V4Mo5 (C2/m)

The starting structure is a calculated one from the Open Quantum Materials Database.

The geometry is from r2SCAN (our DFT code, 500 eV cutoff) under symmetry constraints. Single-point runs followed with the hybrid HSE06 (our DFT code). Values from PBEsol (our DFT code) and the machine-learned potential MACE-MPA-0 follow a separate relaxation.

Computing times, on virtual CPUs of a shared AMD EPYC server
Method | k-points | One run
r2SCAN (our DFT code) | 9×9×5 | 1.7 min on 1 CPU
r2SCAN (VASP) | 9×9×5 | not given
PBEsol (our DFT code) | 9×9×5 | 69 s on 1 CPU
r2SCAN (our DFT code, second run) | 9×9×5 | 60 s on 1 CPU
HSE06 (our DFT code) | 9×9×5 | 64 s on 8 CPUs
MACE-MPA-0 | n/a | under 1 s on 1 CPU
One run is the wall time to compute the 9-atom cell from scratch, at fixed geometry with those k-points, plus any analysis of its bands, orbitals and charges, which differs between methods.

HSE06 tends to make a metal's bands too wide and its moments too large, so a GGA is often nearer to measurement. The density of states is a broadened average over interpolated bands, and can be 20% or more from the value at the Fermi level itself.

The crystal is monoclinic (C2/m). Its primitive cell in POSCAR format:
V4Mo5
1.0
4.6618 2.1517 -0.0096
4.6618 -2.1517 -0.0096
-4.6497 0 -6.4911
V Mo
4 5
Direct
0.9959 0.9959 0.6644
0.0041 0.0041 0.3356
0.6652 0.6652 0.2237
0.3348 0.3348 0.7763
0 0 0
0.6656 0.6656 0.5551
0.3344 0.3344 0.4449
0.3322 0.3322 0.1108
0.6678 0.6678 0.8892

Property | r2SCAN | HSE06 | PBEsol | MACE-MPA-0
Formation energy (eV/atom) | −0.137 | n/a | −0.131 | −0.130
Volume per atom (Å³) | 14.49 | n/a | 14.20 | 14.76
Bulk modulus (GPa) | n/a | n/a | 246 | 276
Density of states at E_F (states/eV per atom) | 0.61 | 0.52 | 0.62 | n/a
Shear modulus (GPa) | n/a | n/a | 96 | 89
Debye temperature from elasticity (K) | n/a | n/a | 453 | 440
Highest phonon at Γ (cm⁻¹) | n/a | n/a | 294 | 275

It has no band gap in r2SCAN, and the states at the Fermi level are mainly V d and Mo d. It has none in HSE06 either.

At 0 K, PBEsol finds no imaginary vibration at the zone centre.